Relaxed structures: Sb4Se3Te3

Sheets with different numbers of (100) layers were taken from layered Sb4Se3Te3, stacked as in the bulk. Indices refer to the conventional cell of the ordered crystal (Cm). On the hexagonal axes of the simpler crystal in which Se and Te aren't told apart, (100) is of the type {0001}. Each sheet stands free in vacuum, and its atoms and in-plane lattice relaxed.

Sb4Se3Te3 (Cm), relaxed in r2SCAN+D3(BJ) (VASP):
{"group": "Cm", "cell": {"a": 20.209, "b": 4.152, "c": 7.189, "beta": 96.85}, "sites": [["Sb", "2a", 0.0902, 0, 0.7011], ["Sb", "2a", 0.0921, 0.5, 0.1905], ["Sb", "2a", 0.4102, 0.5, 0.304], ["Sb", "2a", 0.4126, 0, 0.8042], ["Se", "2a", 0.0009, 0, 0.0004], ["Se", "2a", 0.0024, 0.5, 0.5017], ["Se", "2a", 0.1656, 0.5, 0.8898], ["Te", "2a", 0.1779, 0, 0.3916], ["Te", "2a", 0.3237, 0, 0.1055], ["Te", "2a", 0.3244, 0.5, 0.6113]]}

Sb4Se3Te3 (Cm), relaxed in PBE+D3(BJ) (VASP):
{"group": "Cm", "cell": {"a": 19.545, "b": 4.146, "c": 7.18, "beta": 97.02}, "sites": [["Sb", "2a", 0.0896, 0.5, 0.1967], ["Sb", "2a", 0.0927, 0, 0.6971], ["Sb", "2a", 0.4061, 0, 0.8083], ["Sb", "2a", 0.4069, 0.5, 0.2976], ["Se", "2a", 0.3278, 0, 0.1086], ["Se", "2a", 0.4973, 0, 0.4996], ["Se", "2a", 0.499, 0.5, 0.9985], ["Te", "2a", 0.1818, 0, 0.3889], ["Te", "2a", 0.1828, 0.5, 0.8985], ["Te", "2a", 0.3161, 0.5, 0.6062]]}

Sb4Se3Te3 (Cm), relaxed in LDA (CP2K):
{"group": "Cm", "cell": {"a": 19.435, "b": 4.138, "c": 7.166, "beta": 97.05}, "sites": [["Sb", "2a", 0.0894, 0.5, 0.1967], ["Sb", "2a", 0.0923, 0, 0.6969], ["Sb", "2a", 0.4064, 0, 0.8092], ["Sb", "2a", 0.4072, 0.5, 0.2972], ["Se", "2a", 0.3283, 0, 0.1084], ["Se", "2a", 0.4973, 0, 0.4991], ["Se", "2a", 0.499, 0.5, 0.9989], ["Te", "2a", 0.1811, 0, 0.3889], ["Te", "2a", 0.1821, 0.5, 0.8979], ["Te", "2a", 0.317, 0.5, 0.6069]]}

A sheet of Sb4Se3Te3 (Cm), 1 layer, relaxed in r2SCAN+D3(BJ) (VASP):
10
Lattice="4.141 0 0 0 7.1676 0 0 0 20.1124" pbc="T T F"
Te 0 2.372 6.47
Se 2.071 5.975 6.745
Sb 2.071 1.144 8.195
Sb 0 4.803 8.248
Se 2.071 3.596 10.03
Se 0 7.161 10.056
Sb 2.071 5.976 11.849
Sb 0 2.401 11.856
Te 2.071 1.209 13.608
Te 0 4.784 13.613

A sheet of Sb4Se3Te3 (Cm), 1 layer, relaxed in PBE+D3(BJ) (VASP):
10
Lattice="4.1245 0 0 0 7.136 0 0 0 20.1124" pbc="T T F"
Te 0 2.364 6.462
Se 2.062 5.944 6.722
Sb 2.062 1.145 8.217
Sb 0 4.778 8.24
Se 2.062 3.573 10.029
Se 0 7.135 10.059
Sb 0 2.39 11.842
Sb 2.062 5.951 11.848
Te 2.062 1.204 13.62
Te 0 4.764 13.628

A sheet of Sb4Se3Te3 (Cm), 1 layer, relaxed in LDA (CP2K):
10
Lattice="4.1048 0 0 0 7.1054 0 0 0 20.1124" pbc="T T F"
Te 0 2.352 6.507
Se 2.052 5.921 6.762
Sb 2.052 1.136 8.238
Sb 0 4.761 8.26
Se 2.052 3.558 10.03
Se 0 7.104 10.058
Sb 0 2.381 11.82
Sb 2.052 5.926 11.827
Te 2.052 1.2 13.579
Te 0 4.742 13.586

A sheet of Sb4Se3Te3 (Cm), 2 layers, relaxed in r2SCAN+D3(BJ) (VASP):
20
Lattice="4.1461 0 0 0 7.1747 0 0 0 29.813" pbc="T T F"
Te 0 2.364 6.276
Se 2.073 5.962 6.557
Sb 2.073 1.135 7.996
Sb 0 4.792 8.056
Se 2.073 3.576 9.839
Se 0 7.161 9.855
Sb 2.073 5.97 11.623
Sb 0 2.385 11.676
Te 2.073 1.169 13.419
Te 0 4.798 13.402
Te 2.073 3.583 16.383
Se 0 0.017 16.631
Sb 0 2.347 18.106
Sb 2.073 6.018 18.147
Se 0 4.811 19.919
Se 2.073 1.2 19.958
Sb 0 0.012 21.745
Sb 2.073 3.609 21.751
Te 0 2.419 23.499
Te 2.073 5.995 23.505

A sheet of Sb4Se3Te3 (Cm), 2 layers, relaxed in PBE+D3(BJ) (VASP):
20
Lattice="4.1343 0 0 0 7.1538 0 0 0 29.813" pbc="T T F"
Te 0 2.373 6.433
Se 2.067 5.948 6.702
Sb 2.067 1.15 8.176
Sb 0 4.785 8.212
Se 0 0.005 10.014
Se 2.067 3.561 9.999
Sb 0 2.384 11.828
Sb 2.067 5.96 11.765
Te 2.067 1.158 13.589
Te 0 4.804 13.566
Te 2.067 3.567 16.224
Se 0 0.007 16.45
Sb 0 2.338 17.976
Sb 2.067 5.993 17.983
Se 2.067 1.194 19.805
Se 0 4.782 19.755
Sb 0 0.002 21.588
Sb 2.067 3.587 21.574
Te 0 2.403 23.346
Te 2.067 5.966 23.359

A sheet of Sb4Se3Te3 (Cm), 2 layers, relaxed in LDA (CP2K):
20
Lattice="4.1218 0 0 0 7.1309 0 0 0 29.813" pbc="T T F"
Te 0 2.356 6.507
Se 2.061 5.926 6.772
Sb 2.061 1.135 8.226
Sb 0 4.768 8.259
Se 2.061 3.547 10.027
Se 0 7.129 10.04
Sb 0 2.373 11.836
Sb 2.061 5.937 11.776
Te 2.061 1.154 13.584
Te 0 4.784 13.559
Te 2.061 3.557 16.233
Se 0 0.012 16.451
Sb 0 2.328 17.966
Sb 2.061 5.981 17.973
Se 0 4.773 19.728
Se 2.061 1.194 19.777
Sb 0 0.007 21.54
Sb 2.061 3.583 21.525
Te 0 2.403 23.274
Te 2.061 5.952 23.287

A sheet of Sb4Se3Te3 (Cm), 3 layers, relaxed in r2SCAN+D3(BJ) (VASP):
30
Lattice="4.1491 0 0 0 7.178 0 0 0 39.5136" pbc="T T F"
Te 0 2.354 6.099
Se 2.075 5.954 6.379
Sb 2.075 1.125 7.816
Sb 0 4.784 7.877
Se 2.075 3.567 9.657
Se 0 7.153 9.675
Sb 2.075 5.962 11.439
Sb 0 2.376 11.493
Te 2.075 1.16 13.234
Te 0 4.789 13.217
Te 2.075 3.573 16.191
Se 0 7.175 16.442
Sb 0 2.338 17.911
Sb 2.075 6.003 17.95
Se 0 4.787 19.725
Se 2.075 1.194 19.758
Sb 0 7.177 21.522
Sb 2.075 3.59 21.566
Te 0 2.378 23.308
Te 2.075 6.005 23.294
Te 0 4.789 26.269
Se 2.075 1.221 26.516
Sb 0 0.048 28.032
Sb 2.075 3.552 27.99
Se 0 2.406 29.839
Se 2.075 6.019 29.801
Sb 2.075 1.217 31.626
Sb 0 4.816 31.634
Te 0 0.025 33.385
Te 2.075 3.626 33.379

A sheet of Sb4Se3Te3 (Cm), 3 layers, relaxed in PBE+D3(BJ) (VASP):
30
Lattice="4.1395 0 0 0 7.1648 0 0 0 39.5136" pbc="T T F"
Te 0 2.376 6.442
Se 2.07 5.957 6.711
Sb 2.07 1.15 8.181
Sb 0 4.793 8.218
Se 0 0.004 10.017
Se 2.07 3.564 10.002
Sb 0 2.387 11.828
Sb 2.07 5.968 11.762
Te 2.07 1.157 13.585
Te 0 4.812 13.562
Te 2.07 3.574 16.192
Se 0 7.162 16.426
Sb 0 2.342 17.935
Sb 2.07 5.997 17.953
Se 0 4.768 19.724
Se 2.07 1.201 19.76
Sb 0 7.16 21.505
Sb 2.07 3.58 21.564
Te 0 2.355 23.318
Te 2.07 6.005 23.3
Te 0 4.766 25.931
Se 2.07 1.201 26.154
Sb 0 0.031 27.687
Sb 2.07 3.533 27.679
Se 0 2.388 29.501
Se 2.07 5.983 29.451
Sb 2.07 1.194 31.281
Sb 0 4.785 31.268
Te 0 0.002 33.048
Te 2.07 3.599 33.036

A sheet of Sb4Se3Te3 (Cm), 3 layers, relaxed in LDA (CP2K):
30
Lattice="4.1276 0 0 0 7.1417 0 0 0 39.5136" pbc="T T F"
Te 0 2.353 6.527
Se 2.064 5.929 6.791
Sb 2.064 1.13 8.241
Sb 0 4.769 8.276
Se 2.064 3.546 10.04
Se 0 7.132 10.054
Sb 0 2.37 11.846
Sb 2.064 5.939 11.785
Te 2.064 1.148 13.591
Te 0 4.784 13.567
Te 2.064 3.558 16.223
Se 0 7.14 16.449
Sb 0 2.327 17.948
Sb 2.064 5.98 17.967
Se 0 4.757 19.724
Se 2.064 1.194 19.759
Sb 2.064 3.57 21.549
Sb 0 7.138 21.494
Te 0 2.353 23.291
Te 2.064 5.985 23.27
Te 0 4.757 25.928
Se 2.064 1.208 26.143
Sb 0 0.044 27.666
Sb 2.064 3.525 27.659
Se 2.064 5.976 29.414
Se 0 2.39 29.463
Sb 2.064 1.201 31.225
Sb 0 4.783 31.21
Te 0 0.013 32.967
Te 2.064 3.601 32.955
